Ta5WAu2 (P-4m2)

Ta5WAu2 was derived from V3Au (Pm-3n) by replacing V by W, then replacing 83.3% of the W by Ta in an ordered pattern.

The geometry is from r2SCAN (our DFT code, 500 eV cutoff) under symmetry constraints. Single-point runs followed with the hybrid HSE06 (our DFT code) and the hybrid HSE12 (our DFT code). Values from the machine-learned potential PET-OMAD-S follow a separate relaxation.

Computing times, on virtual CPUs of a shared AMD EPYC server
Method | k-points | One run
r2SCAN (our DFT code) | 8×8×8 | 1.8 min on 1 CPU
r2SCAN (VASP) | 8×8×8 | not given
r2SCAN+SOC (our DFT code) | 8×8×8 | 2.2 min on 2 CPUs
HSE06 (our DFT code) | 7×7×7 | 70 s on 8 CPUs
HSE12 (our DFT code) | 7×7×7 | 81 s on 8 CPUs
PET-OMAD-S | n/a | under 1 s on 1 CPU
One run is the wall time to compute the 8-atom cell from scratch, at fixed geometry with those k-points, plus any analysis of its bands, orbitals and charges, which differs between methods.

HSE06 tends to make a metal's bands too wide and its moments too large, so a GGA is often nearer to measurement. HSE12 tends to make a metal's bands too wide and its moments too large, so a GGA is often nearer to measurement. HSE12 is a refit of the screened hybrid HSE06, with more exact exchange. The density of states is a broadened average over interpolated bands, and can be 20% or more from the value at the Fermi level itself.

data_Ta5WAu2
_symmetry_space_group_name_H-M 'P-4m2'
_symmetry_Int_Tables_number 115
_cell_length_a 5.187
_cell_length_b 5.187
_cell_length_c 5.168
_cell_angle_alpha 90
_cell_angle_beta 90
_cell_angle_gamma 90
loop_
_atom_site_label
_atom_site_fract_x
_atom_site_fract_y
_atom_site_fract_z
Ta1 0.2497 0 0.2423
Ta2 0.5 0.5 0.5
W1 0.5 0.5 0
Au1 0 0.5 0.2564

Property | Method and value
Formation energy (eV/atom) | r2SCAN gives 0.016, PET-OMAD-S gives −0.019
Volume per atom (Å³) | r2SCAN gives 17.38, PET-OMAD-S gives 17.06
Bulk modulus (GPa) | PET-OMAD-S gives 207
Density of states within 0.4 eV of E_F (states/eV per atom) | r2SCAN gives 1.06, HSE06 gives 0.90, HSE12 gives 0.78

It has no band gap in r2SCAN, and the states at the Fermi level are mainly Ta d. It has none in HSE06 or HSE12 either.

At 0 K, PET-OMAD-S finds no imaginary vibration in a supercell of 64 atoms.